Relaxed structures: Ti2PtAu

Films of Ti2PtAu with (110) faces were cut to different thicknesses. Each has the bulk's composition, and bare surfaces. The in-plane lattice was held at the bulk's, and all atoms relaxed.

Ti2PtAu (P4/mmm), relaxed in PBEsol (Quantum ESPRESSO):
{"group": "P4/mmm", "cell": {"a": 2.816, "c": 7.849}, "sites": [["Au", "1a", 0, 0, 0], ["Pt", "1b", 0, 0, 0.5], ["Ti", "2h", 0.5, 0.5, 0.2589]]}

The (110) surface of Ti2PtAu (P4/mmm), 4.0 Å film, relaxed in PBEsol (Quantum ESPRESSO):
8
Lattice="7.8493 0 0 0 3.9818 0 0 0 15.0016" pbc="T T F"
Ti 2.143 0 6.517
Ti 5.707 0 6.517
Au 0 1.991 6.573
Pt 3.925 1.991 6.6
Au 0 0 8.429
Pt 3.925 0 8.402
Ti 2.143 1.991 8.485
Ti 5.707 1.991 8.485

The (110) surface of Ti2PtAu (P4/mmm), 6.0 Å film, relaxed in PBEsol (Quantum ESPRESSO):
12
Lattice="7.8493 0 0 0 3.9818 0 0 0 17.0032" pbc="T T F"
Ti 2.21 0 6.499
Ti 5.639 0 6.499
Au 0 1.991 6.518
Pt 3.925 1.991 6.622
Au 0 0 8.502
Pt 3.925 0 8.502
Ti 1.993 1.991 8.502
Ti 5.856 1.991 8.502
Pt 3.925 1.991 10.381
Ti 2.21 0 10.504
Ti 5.639 0 10.504
Au 0 1.991 10.486

The (110) surface of Ti2PtAu (P4/mmm), 8.0 Å film, relaxed in PBEsol (Quantum ESPRESSO):
16
Lattice="7.8493 0 0 0 3.9818 0 0 0 19.0048" pbc="T T F"
Ti 2.251 0 6.441
Ti 5.598 0 6.441
Au 0 1.991 6.493
Pt 3.925 1.991 6.658
Au 0 0 8.463
Ti 1.991 1.991 8.502
Ti 5.859 1.991 8.502
Pt 3.925 0 8.553
Ti 1.991 0 10.503
Ti 5.859 0 10.503
Au 0 1.991 10.541
Pt 3.925 1.991 10.452
Pt 3.925 0 12.346
Au 0 0 12.512
Ti 2.251 1.991 12.564
Ti 5.598 1.991 12.564
